Relaxed structures: Pb2AlNbO6

A uniaxial stress strained Pb2AlNbO6 along [110]. Positive strain is tensile. Indices refer to the conventional cell of the ordered crystal (P4/mmm). The atoms and the rest of the lattice relaxed, so that the only stress is the imposed one.

Pb2AlNbO6 (P4/mmm), +1% uniaxial strain along [110], relaxed in PBE (Quantum ESPRESSO):
{"group": "Cmmm", "cell": {"a": 5.626, "b": 5.694, "c": 7.872}, "sites": [["Al", "2a", 0, 0, 0], ["Nb", "2d", 0, 0, 0.5], ["O", "4e", 0.25, 0.25, 0], ["O", "4f", 0.25, 0.25, 0.5], ["O", "4k", 0, 0, 0.247], ["Pb", "4l", 0, 0.5, 0.2172]]}

Pb2AlNbO6 (P4/mmm), +2% uniaxial strain along [110], relaxed in PBE (Quantum ESPRESSO):
{"group": "Cmmm", "cell": {"a": 5.615, "b": 5.75, "c": 7.847}, "sites": [["Al", "2a", 0, 0, 0], ["Nb", "2d", 0, 0, 0.5], ["O", "4e", 0.25, 0.25, 0], ["O", "4f", 0.25, 0.25, 0.5], ["O", "4k", 0, 0, 0.2468], ["Pb", "4l", 0, 0.5, 0.2173]]}

Pb2AlNbO6 (P4/mmm), +3% uniaxial strain along [110], relaxed in PBE (Quantum ESPRESSO):
{"group": "Cmmm", "cell": {"a": 5.605, "b": 5.807, "c": 7.822}, "sites": [["Al", "2a", 0, 0, 0], ["Nb", "2d", 0, 0, 0.5], ["O", "4e", 0.25, 0.25, 0], ["O", "4f", 0.25, 0.25, 0.5], ["O", "4k", 0, 0, 0.2465], ["Pb", "4l", 0, 0.5, 0.2175]]}

Pb2AlNbO6 (P4/mmm), +3% uniaxial strain along [110], other dimensions held, relaxed in PBE (Quantum ESPRESSO):
{"group": "Cmmm", "cell": {"a": 5.638, "b": 5.807, "c": 7.899}, "sites": [["Al", "2a", 0, 0, 0], ["Nb", "2d", 0, 0, 0.5], ["O", "4e", 0.25, 0.25, 0], ["O", "4f", 0.25, 0.25, 0.5], ["O", "4k", 0, 0, 0.2474], ["Pb", "4l", 0, 0.5, 0.2168]]}
